Relaxed structures: BaAgAuSnSe4

In BaAgAuSnSe4, a fraction x of the Ba atoms was replaced by Sr. Every composition used one cell of 16 atoms with 2 of these sites, and the atoms and the lattice relaxed.

BaAgAuSnSe4 (C2), relaxed in HSE06 (VASP):
{"group": "C2", "cell": {"a": 10.336, "b": 8.49, "c": 6.997, "beta": 129.5}, "sites": [["Ag", "2a", 0, 0, 0], ["Au", "2a", 0, 0.6513, 0], ["Ba", "2b", 0, 0.3266, 0.5], ["Se", "4c", 0.1795, 0.6523, 0.885], ["Se", "4c", 0.1828, 0.0048, 0.4703], ["Sn", "2b", 0, 0.8276, 0.5]]}

BaAgAuSnSe4 (C2), relaxed in PBEsol (GPAW):
{"group": "C2", "cell": {"a": 10.104, "b": 8.427, "c": 6.954, "beta": 131.24}, "sites": [["Ag", "2a", 0, 0.9947, 0], ["Au", "2a", 0, 0.6543, 0], ["Ba", "2b", 0, 0.3265, 0.5], ["Se", "4c", 0.1933, 0.0077, 0.4815], ["Se", "4c", 0.1934, 0.6505, 0.8999], ["Sn", "2b", 0, 0.8279, 0.5]]}

BaSrAg2Au2Sn2Se8 (P2), relaxed in PBEsol (GPAW):
{"group": "P2", "cell": {"a": 6.988, "b": 8.238, "c": 7.53, "beta": 92.7}, "sites": [["Ag", "1a", 0, 0.9969, 0], ["Ag", "1d", 0.5, 0.4973, 0.5], ["Au", "1a", 0, 0.6502, 0], ["Au", "1d", 0.5, 0.1507, 0.5], ["Ba", "1c", 0.5, 0.3266, 0], ["Se", "2e", 0.2028, 0.1431, 0.3086], ["Se", "2e", 0.2105, 0.518, 0.6906], ["Se", "2e", 0.2842, 0.0047, 0.801], ["Se", "2e", 0.2917, 0.6518, 0.1989], ["Sn", "1b", 0, 0.3289, 0.5], ["Sn", "1c", 0.5, 0.8262, 0], ["Sr", "1b", 0, 0.8273, 0.5]]}

BaSrAg2Au2Sn2Se8 (P2), relaxed in r2SCAN (VASP):
{"group": "P2", "cell": {"a": 7.036, "b": 8.295, "c": 7.854, "beta": 93.53}, "sites": [["Ag", "1a", 0, 0.9979, 0], ["Ag", "1d", 0.5, 0.4998, 0.5], ["Au", "1a", 0, 0.6502, 0], ["Au", "1d", 0.5, 0.1515, 0.5], ["Ba", "1c", 0.5, 0.3266, 0], ["Se", "2e", 0.2029, 0.1445, 0.3195], ["Se", "2e", 0.2118, 0.5159, 0.6819], ["Se", "2e", 0.2828, 0.0031, 0.8105], ["Se", "2e", 0.2921, 0.652, 0.1872], ["Sn", "1b", 0, 0.3287, 0.5], ["Sn", "1c", 0.5, 0.8257, 0], ["Sr", "1b", 0, 0.8279, 0.5]]}

SrAgAuSnSe4 (C2), relaxed in HSE06 (VASP):
{"group": "C2", "cell": {"a": 10.404, "b": 7.969, "c": 7.024, "beta": 127.98}, "sites": [["Ag", "2a", 0, 0.0105, 0], ["Au", "2a", 0, 0.6386, 0], ["Se", "4c", 0.1714, 0.6377, 0.8726], ["Se", "4c", 0.1757, 0.0187, 0.4601], ["Sn", "2b", 0, 0.8275, 0.5], ["Sr", "2b", 0, 0.3302, 0.5]]}

SrAgAuSnSe4 (C2), relaxed in PBEsol (GPAW):
{"group": "C2", "cell": {"a": 10.019, "b": 8.004, "c": 7.005, "beta": 131.01}, "sites": [["Ag", "2a", 0, 0.0006, 0], ["Au", "2a", 0, 0.6449, 0], ["Se", "4c", 0.1931, 0.017, 0.4785], ["Se", "4c", 0.1934, 0.6421, 0.8978], ["Sn", "2b", 0, 0.8273, 0.5], ["Sr", "2b", 0, 0.3289, 0.5]]}

SrAgAuSnSe4 (C2), relaxed in r2SCAN (VASP):
{"group": "C2", "cell": {"a": 10.252, "b": 8.02, "c": 7.049, "beta": 129.12}, "sites": [["Ag", "2a", 0, 0.004, 0], ["Au", "2a", 0, 0.6438, 0], ["Se", "4c", 0.1796, 0.6406, 0.883], ["Se", "4c", 0.1819, 0.0169, 0.4658], ["Sn", "2b", 0, 0.8271, 0.5], ["Sr", "2b", 0, 0.3298, 0.5]]}
